Relaxed structures: Cd3Zn2S4Te

In Cd3Zn2S4Te, one Zn atom in 6 (next to 1 S and 3 Te) was replaced by Be or Mn. All runs used one cell of 30 atoms, in which the atoms and the lattice relaxed.

Cd3Zn2S4Te (Cm), relaxed in LDA (GPAW):
{"group": "Cm", "cell": {"a": 6.981, "b": 4.03, "c": 16.653, "beta": 98.06}, "sites": [["Cd", "2a", 0.2987, 0.5, 0.3968], ["Cd", "2a", 0.3978, 0, 0.1929], ["Cd", "2a", 0.4967, 0.5, 0.99], ["S", "2a", 0.0469, 0, 0.1404], ["S", "2a", 0.146, 0.5, 0.938], ["S", "2a", 0.2542, 0, 0.7621], ["S", "2a", 0.4475, 0, 0.3434], ["Te", "2a", 0.3543, 0.5, 0.5631], ["Zn", "2a", 0.1, 0.5, 0.7994], ["Zn", "2a", 0.208, 0, 0.6239]]}

Be substituting for Zn (next to 1 S and 3 Te) in Cd3Zn2S4Te (Cm), 1 in 6, relaxed in LDA (GPAW):
30
Lattice="0.0002 -6.943 -0.0008 -6.0131 3.4716 0.0016 2.0075 -1.1591 -16.3989" pbc="T T T"
S 0.007 -4.629 -14.105
S -2.001 -1.163 -14.104
S -4.009 2.314 -14.09
Cd -4.005 -2.311 -13.208
Cd -0.001 -2.319 -13.209
Cd -1.997 1.153 -13.222
S -4.009 -2.296 -10.732
S -0.016 -2.323 -10.733
S -1.989 1.148 -10.742
Cd -2.022 -3.484 -9.835
Cd -4.007 0.021 -9.834
Cd 0.014 -0.008 -9.834
Te -2.112 -3.536 -7.095
Te 0.111 -0.064 -7.094
Te -4.007 0.126 -7.094
Zn 0.002 -4.629 -6.194
Zn -2.003 -1.158 -6.193
Be -4.007 2.313 -6.141
S -4.006 2.313 -4.065
S 0.002 -4.629 -3.915
S -2.003 -1.159 -3.915
Zn -4.008 -2.328 -3.338
Zn 0.013 -2.308 -3.339
Zn -2.012 1.162 -3.338
S -4.011 -2.332 -1.054
S 0.015 -2.303 -1.055
S -2.017 1.165 -1.055
Cd -1.991 -3.464 -0.183
Cd -4.008 -0.015 -0.182
Cd -0.013 0.008 -0.17

Mn substituting for Zn (next to 1 S and 3 Te) in Cd3Zn2S4Te (Cm), 1 in 6, spin-polarized, relaxed in LDA (GPAW):
30
Lattice="0.0003 -6.9742 -0.0008 -6.0404 3.4874 0.0016 2.0167 -1.1643 -16.5665" pbc="T T T"
S 0.001 -4.652 -14.244
S -2.01 -1.162 -14.244
S -4.022 2.322 -14.246
Cd -4.024 -2.328 -13.381
Cd 0.004 -2.326 -13.381
Cd -2.011 1.161 -13.372
S -4.026 -2.33 -10.893
S 0.005 -2.322 -10.894
S -2.018 1.165 -10.887
Cd -2.007 -3.482 -10.018
Cd -4.028 -0.008 -10.017
Cd -0.004 0.003 -10.018
Te -2.024 -3.495 -7.263
Te -4.025 0.014 -7.262
Te 0.015 -0.008 -7.263
Zn 0.002 -4.651 -6.232
Zn -2.012 -1.163 -6.232
Mn -4.025 2.324 -6.134
S 0.002 -4.651 -3.954
S -2.012 -1.163 -3.953
S -4.025 2.324 -3.854
Zn -4.025 -2.309 -3.306
Zn -0.012 -2.334 -3.307
Zn -1.998 1.154 -3.306
S -4.026 -2.314 -1.022
S -0.009 -2.33 -1.023
S -2.005 1.158 -1.022
Cd -2.021 -3.492 -0.159
Cd -4.027 0.01 -0.158
Cd 0.008 -0.005 -0.162
